Relaxed structures: InGaP2

One point defect at a time was put into strained InGaP2: P vacancy (next to 1 Ga and 3 In); Ga-on-P antisite (next to 3 Ga and 1 In); P-on-In antisite. The perfect cell has 32 atoms. Its lattice was held, and the atoms relaxed.

A neutral P vacancy (next to 1 Ga and 3 In) in InGaP2 (Pmn21), under -2.25% of biaxial strain in the (001) plane, 32-atom cell, spin-polarized, relaxed in PBE:
31
Lattice="-7.9059 0 5.8452 7.9059 0 5.8452 0 7.9438 -5.8452" pbc="T T T"
P 0.002 4.911 -1.597
Ga -0.023 3.098 -0.055
In -3.848 6.938 0.053
In 0.463 6.902 0.05
In 3.49 6.902 0.05
P 1.976 3.222 1.32
P -1.975 3.081 1.36
P -1.726 6.863 1.521
P 5.679 6.863 1.521
P -5.929 6.85 1.567
In -2.016 1.038 2.942
In 1.976 1.125 2.889
Ga -5.929 4.84 2.889
Ga -1.965 4.933 2.875
Ga 5.918 4.933 2.875
Ga 1.976 4.771 3.114
P -3.955 4.911 4.248
P -0.041 4.89 4.327
P 3.994 4.89 4.327
P -4.008 1.107 4.498
P 0.006 1.085 4.486
P 3.947 1.085 4.486
Ga 0.012 3.017 5.845
Ga 3.941 3.017 5.845
Ga -3.93 3.098 5.79
In -0.105 6.938 5.899
P 1.976 2.986 7.218
P -1.978 3.081 7.205
In 1.976 0.733 8.642
In -1.937 1.038 8.787
P 0.055 1.107 10.343

A neutral Ga-on-P antisite (next to 3 Ga and 1 In) in InGaP2 (Pmn21), under -2.25% of biaxial strain in the (001) plane, 32-atom cell, spin-polarized, relaxed in PBE:
32
Lattice="-7.9059 0 5.8452 7.9059 0 5.8452 0 7.9438 -5.8452" pbc="T T T"
P -0.037 4.864 -1.638
Ga -0.053 3.058 -0.087
In 0.007 6.827 -0.011
In 3.946 6.827 -0.011
In -3.956 6.919 0.023
Ga 1.976 3.178 1.195
P -1.973 3.084 1.346
P 1.976 6.677 1.59
P -5.929 6.949 1.613
P -1.961 6.859 1.564
P 5.914 6.859 1.564
In -1.948 1.064 2.901
Ga -5.929 4.922 2.899
Ga -1.95 4.907 2.869
Ga 5.903 4.907 2.869
In 1.976 1.194 3.038
Ga 1.976 4.807 3.13
P -3.916 4.864 4.207
P -0.042 4.861 4.347
P 3.995 4.861 4.347
P -3.934 1.079 4.453
P -0.025 1.087 4.56
P 3.978 1.087 4.56
Ga -3.9 3.058 5.758
Ga -0.006 3.041 5.881
Ga 3.959 3.041 5.881
In 0.003 6.919 5.869
P -1.98 3.084 7.191
P 1.976 3.08 7.211
In 1.976 0.998 8.739
In -2.005 1.064 8.746
P -0.019 1.079 10.298

A neutral P-on-In antisite in InGaP2 (Pmn21), under -2.25% of biaxial strain in the (001) plane, 32-atom cell, relaxed in PBE:
32
Lattice="-7.9059 0 5.8452 7.9059 0 5.8452 0 7.9438 -5.8452" pbc="T T T"
P 0 4.82 -1.556
Ga 0 3.014 0.014
In -4.037 6.888 -0.012
In 0 6.854 0.015
In 4.037 6.888 -0.012
P -1.999 3.091 1.331
P 1.999 3.091 1.331
P -6.1 6.915 1.543
P 6.1 6.915 1.543
P -2.026 6.845 1.568
P 2.026 6.845 1.568
In -1.953 1.112 2.939
In 1.953 1.112 2.939
Ga -5.967 4.907 2.892
Ga -1.963 4.88 2.892
Ga 1.963 4.88 2.892
Ga 5.967 4.907 2.892
P 0 4.808 4.2
P -3.953 4.874 4.246
P 3.953 4.874 4.246
P -3.952 1.1 4.49
P 0 1.083 4.538
P 3.952 1.1 4.49
Ga -3.943 3.053 5.814
Ga 0 3.079 5.802
Ga 3.943 3.053 5.814
P 0 6.902 5.958
P -1.958 3.083 7.204
P 1.958 3.083 7.204
In -1.945 1.039 8.803
In 1.945 1.039 8.803
P 0 0.965 10.511
